Relaxed structures: NbFeSb

In NbFeSb, one Nb atom in 8 was replaced by Ti, Zr or W. All runs used one cell of 24 atoms, in which the atoms and the lattice relaxed.

NbFeSb (F-43m), relaxed in AM05+U (VASP):
{"group": "F-43m", "cell": {"a": 5.847}, "sites": [["Fe", "4d", 0.25, 0.25, 0.75], ["Nb", "4a", 0, 0, 0], ["Sb", "4b", 0, 0, 0.5]]}

Ti substituting for Nb in NbFeSb (F-43m), 1 in 8, spin-polarized, relaxed in PBE (GPAW):
{"group": "F-43m", "cell": {"a": 11.899}, "sites": [["Fe", "16e", 0.1249, 0.1249, 0.6249], ["Fe", "16e", 0.1262, 0.1262, 0.1262], ["Nb", "4b", 0, 0, 0.5], ["Nb", "24g", 0.0004, 0.25, 0.25], ["Sb", "4c", 0.25, 0.25, 0.25], ["Sb", "4d", 0.25, 0.25, 0.75], ["Sb", "24f", 0, 0, 0.2481], ["Ti", "4a", 0, 0, 0]]}

Ti substituting for Nb in NbFeSb (F-43m), 1 in 8, spin-polarized, relaxed in r2SCAN (VASP):
{"group": "F-43m", "cell": {"a": 11.869}, "sites": [["Fe", "16e", 0.1249, 0.1249, 0.6249], ["Fe", "16e", 0.126, 0.126, 0.126], ["Nb", "4b", 0, 0, 0.5], ["Nb", "24g", 0.0004, 0.25, 0.25], ["Sb", "4c", 0.25, 0.25, 0.25], ["Sb", "4d", 0.25, 0.25, 0.75], ["Sb", "24f", 0, 0, 0.2478], ["Ti", "4a", 0, 0, 0]]}

Zr substituting for Nb in NbFeSb (F-43m), 1 in 8, spin-polarized, relaxed in PBE (GPAW):
{"group": "F-43m", "cell": {"a": 11.947}, "sites": [["Fe", "16e", 0.1248, 0.1248, 0.6248], ["Fe", "16e", 0.1277, 0.1277, 0.1277], ["Nb", "4b", 0, 0, 0.5], ["Nb", "24g", 0.0007, 0.25, 0.25], ["Sb", "4c", 0.25, 0.25, 0.25], ["Sb", "4d", 0.25, 0.25, 0.75], ["Sb", "24f", 0, 0, 0.2508], ["Zr", "4a", 0, 0, 0]]}

Zr substituting for Nb in NbFeSb (F-43m), 1 in 8, spin-polarized, relaxed in r2SCAN (VASP):
{"group": "F-43m", "cell": {"a": 11.917}, "sites": [["Fe", "16e", 0.1248, 0.1248, 0.6248], ["Fe", "16e", 0.1278, 0.1278, 0.1278], ["Nb", "4b", 0, 0, 0.5], ["Nb", "24g", 0.0008, 0.25, 0.25], ["Sb", "4c", 0.25, 0.25, 0.25], ["Sb", "4d", 0.25, 0.25, 0.75], ["Sb", "24f", 0, 0, 0.2507], ["Zr", "4a", 0, 0, 0]]}

W substituting for Nb in NbFeSb (F-43m), 1 in 8, spin-polarized, relaxed in PBE (GPAW):
{"group": "F-43m", "cell": {"a": 11.89}, "sites": [["Fe", "16e", 0.1228, 0.1228, 0.1228], ["Fe", "16e", 0.1253, 0.1253, 0.6253], ["Nb", "4b", 0, 0, 0.5], ["Nb", "24g", 0.0006, 0.25, 0.75], ["Sb", "4c", 0.25, 0.25, 0.25], ["Sb", "4d", 0.25, 0.25, 0.75], ["Sb", "24f", 0, 0, 0.2501], ["W", "4a", 0, 0, 0]]}

W substituting for Nb in NbFeSb (F-43m), 1 in 8, spin-polarized, relaxed in r2SCAN (VASP):
{"group": "F-43m", "cell": {"a": 11.851}, "sites": [["Fe", "16e", 0.1223, 0.1223, 0.1223], ["Fe", "16e", 0.1253, 0.1253, 0.6253], ["Nb", "4b", 0, 0, 0.5], ["Nb", "24g", 0.0008, 0.25, 0.75], ["Sb", "4c", 0.25, 0.25, 0.25], ["Sb", "4d", 0.25, 0.25, 0.75], ["Sb", "24f", 0, 0, 0.2497], ["W", "4a", 0, 0, 0]]}
